Relaxed structures: SnSi11

One point defect at a time was put into SnSi11: Si vacancy (site 2 of 5); Si interstitial; Cu interstitial. The perfect cell has 36 atoms. Its lattice was held, and the atoms relaxed.

SnSi11 (P31m), relaxed in r2SCAN:
{"group": "P31m", "cell": {"a": 6.745, "c": 6.45}, "sites": [["Si", "1a", 0, 0, 0.4647], ["Si", "2b", "1/3", "2/3", 0.0625], ["Si", "2b", "1/3", "2/3", 0.4325], ["Si", "3c", 0, 0.3393, 0.563], ["Si", "3c", 0, 0.358, 0.9305], ["Sn", "1a", 0, 0, 0.0648]]}

SnSi11 (P31m), relaxed in HSEsol:
{"group": "P31m", "cell": {"a": 6.705, "c": 6.405}, "sites": [["Si", "1a", 0, 0, 0.4644], ["Si", "2b", "1/3", "2/3", 0.0628], ["Si", "2b", "1/3", "2/3", 0.4328], ["Si", "3c", 0, 0.3391, 0.5627], ["Si", "3c", 0, 0.3575, 0.9306], ["Sn", "1a", 0, 0, 0.0646]]}

SnSi11 (P31m), relaxed in HSE06:
{"group": "P31m", "cell": {"a": 6.734, "c": 6.43}, "sites": [["Si", "1a", 0, 0, 0.4647], ["Si", "2b", "1/3", "2/3", 0.0626], ["Si", "2b", "1/3", "2/3", 0.4328], ["Si", "3c", 0, 0.3392, 0.5627], ["Si", "3c", 0, 0.3579, 0.9306], ["Sn", "1a", 0, 0, 0.0645]]}

A neutral Si vacancy (site 2 of 5) in SnSi11 (P31m), 36-atom cell, spin-polarized, relaxed in r2SCAN:
{"group": "R3m", "cell": {"a": 11.682, "c": 19.35}, "sites": [["Si", "3a", 0, 0, 0.1511], ["Si", "3a", 0, 0, 0.4887], ["Si", "9b", 0.095, 0.5475, 0.6374], ["Si", "9b", 0.0958, 0.5479, 0.9758], ["Si", "9b", 0.1, 0.55, 0.5149], ["Si", "9b", 0.1048, 0.5524, 0.3162], ["Si", "9b", 0.1091, 0.5545, 0.8537], ["Si", "9b", 0.1101, 0.555, 0.1914], ["Si", "18c", 0.0002, 0.3342, 0.6861], ["Si", "18c", 0.0039, 0.3361, 0.1432], ["Sn", "3a", 0, 0, 0.0171], ["Sn", "3a", 0, 0, 0.3551], ["Sn", "3a", 0, 0, 0.7223]]}

A neutral Si vacancy (site 2 of 5) in SnSi11 (P31m), 36-atom cell, spin-polarized, relaxed in PBEsol:
{"group": "R3m", "cell": {"a": 11.657, "c": 19.267}, "sites": [["Si", "3a", 0, 0, 0.1509], ["Si", "3a", 0, 0, 0.4887], ["Si", "9b", 0.0958, 0.5479, 0.9755], ["Si", "9b", 0.0961, 0.5481, 0.6356], ["Si", "9b", 0.1059, 0.5529, 0.512], ["Si", "9b", 0.1081, 0.5541, 0.3177], ["Si", "9b", 0.1094, 0.5547, 0.8534], ["Si", "9b", 0.1105, 0.5552, 0.1922], ["Si", "18c", 0.0002, 0.3344, 0.6858], ["Si", "18c", 0.0044, 0.3366, 0.1431], ["Sn", "3a", 0, 0, 0.017], ["Sn", "3a", 0, 0, 0.3549], ["Sn", "3a", 0, 0, 0.7337]]}

A neutral Si interstitial in SnSi11 (P31m), 36-atom cell, relaxed in r2SCAN:
37
Lattice="-3.3724 5.8411 -6.4502 -3.3724 -5.8411 -6.4502 -6.7448 0 6.4502" pbc="T T T"
Si -5.645 -1.976 -10.144
Si -9.059 0 -10.144
Si -5.645 1.976 -10.144
Si -6.76 0 -9.494
Sn -6.797 0 -6.918
Si -9.209 0 -6.055
Si -5.597 -2.086 -6.04
Si -5.597 2.086 -6.04
Si -9.049 -3.805 -3.691
Si -5.647 -1.982 -3.678
Si -9.083 0 -3.684
Si -2.351 0 -3.671
Si -5.647 1.982 -3.678
Si -9.049 3.805 -3.691
Si -6.794 0 -3.062
Si -6.811 -3.895 -2.869
Si -3.416 -1.962 -2.851
Si -3.416 1.962 -2.851
Si -6.811 3.895 -2.869
Si -10.195 -1.892 -2.81
Si -10.195 1.892 -2.81
Si -6.814 -3.919 -0.486
Si -3.426 -1.967 -0.466
Sn -6.866 0 -0.477
Si -3.426 1.967 -0.466
Si -6.814 3.919 -0.486
Si -10.186 -1.941 -0.438
Si -10.186 1.941 -0.438
Si -8.961 -3.741 0.389
Si -5.599 -2.102 0.399
Si -9.257 0 0.43
Si -2.472 0 0.373
Si -5.599 2.102 0.399
Si -8.961 3.741 0.389
Si -4.663 0 1.621
Si -6.794 0 3.338
Sn -6.76 0 5.939

A neutral Si interstitial in SnSi11 (P31m), 36-atom cell, relaxed in PBEsol:
37
Lattice="-3.3651 5.8286 -6.4225 -3.3651 -5.8286 -6.4225 -6.7303 0 6.4225" pbc="T T T"
Si -5.632 -1.972 -10.091
Si -9.025 0 -10.111
Si -5.632 1.972 -10.091
Si -6.741 0 -9.455
Sn -6.786 0 -6.884
Si -5.586 -2.078 -5.999
Si -9.195 0 -6.029
Si -5.586 2.078 -5.999
Si -9.041 -3.773 -3.676
Si -9.06 0 -3.667
Si -9.041 3.773 -3.676
Si -5.633 -1.977 -3.644
Si -2.351 0 -3.634
Si -5.633 1.977 -3.644
Si -6.776 0 -3.041
Si -6.805 -3.897 -2.877
Si -6.805 3.897 -2.877
Si -3.407 -1.959 -2.823
Si -10.178 -1.876 -2.791
Si -10.178 1.876 -2.791
Si -3.407 1.959 -2.823
Si -6.814 -3.932 -0.505
Sn -6.862 0 -0.459
Si -6.814 3.932 -0.505
Si -3.415 -1.96 -0.445
Si -10.168 -1.936 -0.429
Si -10.168 1.936 -0.429
Si -3.415 1.96 -0.445
Si -8.94 -3.727 0.393
Si -5.597 -2.126 0.386
Si -9.25 0 0.448
Si -2.416 0 0.356
Si -5.597 2.126 0.386
Si -8.94 3.727 0.393
Si -4.656 0 1.549
Si -6.768 0 3.289
Sn -6.7 0 5.884

A neutral Si interstitial in SnSi11 (P31m), 36-atom cell, relaxed in HSE06:
37
Lattice="-3.3668 5.8315 -6.4296 -3.3668 -5.8315 -6.4296 -6.7337 0 6.4296" pbc="T T T"
Si -5.638 -1.971 -10.102
Si -9.042 0 -10.132
Si -5.638 1.971 -10.102
Si -6.76 0 -9.461
Sn -6.792 0 -6.889
Si -5.587 -2.075 -6.006
Si -9.203 0 -6.032
Si -5.587 2.075 -6.006
Si -9.034 -3.782 -3.69
Si -9.072 0 -3.666
Si -9.034 3.782 -3.69
Si -5.636 -1.978 -3.648
Si -2.341 0 -3.642
Si -5.636 1.978 -3.648
Si -6.781 0 -3.04
Si -6.802 -3.894 -2.872
Si -6.802 3.894 -2.872
Si -3.408 -1.956 -2.831
Si -10.18 -1.887 -2.795
Si -10.18 1.887 -2.795
Si -3.408 1.956 -2.831
Si -6.819 -3.933 -0.503
Si -3.413 -1.966 -0.451
Sn -6.854 0 -0.464
Si -3.413 1.966 -0.451
Si -6.819 3.933 -0.503
Si -10.169 -1.932 -0.43
Si -10.169 1.932 -0.43
Si -8.946 -3.73 0.394
Si -5.596 -2.137 0.385
Si -9.238 0 0.444
Si -2.419 0 0.353
Si -5.596 2.137 0.385
Si -8.946 3.73 0.394
Si -4.708 0 1.538
Si -6.773 0 3.323
Sn -6.705 0 5.906

A neutral Cu interstitial in SnSi11 (P31m), 36-atom cell, relaxed in r2SCAN:
37
Lattice="-3.3724 5.8411 -6.4502 -3.3724 -5.8411 -6.4502 -6.7448 0 6.4502" pbc="T T T"
Si -5.56 -2.052 -10.13
Si -9 -0.038 -10.137
Si -5.584 1.934 -10.137
Si -6.716 -0.05 -9.511
Sn -6.721 -0.042 -6.928
Si -5.515 -2.131 -6.05
Si -9.134 -0.031 -6.06
Si -5.523 2.053 -6.06
Si -8.926 -3.853 -3.652
Si -5.581 -2.015 -3.684
Si -9.026 -0.023 -3.689
Si -2.318 -0.038 -3.652
Si -5.584 1.964 -3.689
Si -8.962 3.84 -3.688
Si -6.734 -0.018 -3.097
Si -10.104 1.926 -2.86
Si -6.733 3.872 -2.86
Si -6.686 -3.932 -2.84
Si -10.089 -1.966 -2.825
Si -3.369 -2.017 -2.84
Si -3.37 1.913 -2.825
Si -6.717 -3.931 -0.457
Si -3.354 -1.989 -0.457
Sn -6.703 -0.073 -0.532
Si -10.117 1.908 -0.479
Si -6.711 3.875 -0.479
Si -10.096 -2.011 -0.446
Si -3.327 1.896 -0.446
Si -8.878 -3.798 0.399
Si -5.51 -2.138 0.398
Si -2.389 -0.051 0.399
Si -9.175 -0.036 0.382
Si -5.498 2.087 0.382
Si -8.856 3.656 0.404
Cu -7.544 1.385 1.545
Si -6.73 -0.025 3.421
Sn -6.716 -0.05 6.007

A neutral Cu interstitial in SnSi11 (P31m), 36-atom cell, relaxed in PBEsol:
37
Lattice="-3.3651 5.8286 -6.4225 -3.3651 -5.8286 -6.4225 -6.7303 0 6.4225" pbc="T T T"
Si -5.542 -2.059 -10.086
Si -8.975 -0.044 -10.091
Si -5.57 1.923 -10.091
Si -6.696 -0.059 -9.477
Sn -6.702 -0.049 -6.898
Si -5.499 -2.132 -6.022
Si -9.11 -0.035 -6.032
Si -5.51 2.044 -6.032
Si -5.568 -2.013 -3.663
Si -9 -0.029 -3.669
Si -5.571 1.952 -3.669
Si -8.944 3.834 -3.667
Si -8.901 -3.859 -3.643
Si -2.303 -0.05 -3.643
Si -6.716 -0.024 -3.074
Si -6.666 -3.929 -2.827
Si -10.06 -1.972 -2.817
Si -3.36 -2.02 -2.827
Si -10.079 1.918 -2.849
Si -3.358 1.898 -2.817
Si -6.717 3.859 -2.849
Si -6.699 -3.925 -0.454
Si -3.347 -1.99 -0.454
Sn -6.696 -0.059 -0.503
Si -10.094 1.893 -0.478
Si -6.687 3.86 -0.478
Si -10.073 -2.017 -0.446
Si -3.312 1.886 -0.446
Si -8.855 -3.797 0.398
Si -5.5 -2.132 0.4
Si -2.379 -0.058 0.398
Si -9.148 -0.048 0.384
Si -5.48 2.07 0.384
Si -8.835 3.645 0.39
Cu -7.645 1.585 1.543
Si -6.721 -0.016 3.383
Sn -6.701 -0.052 5.968
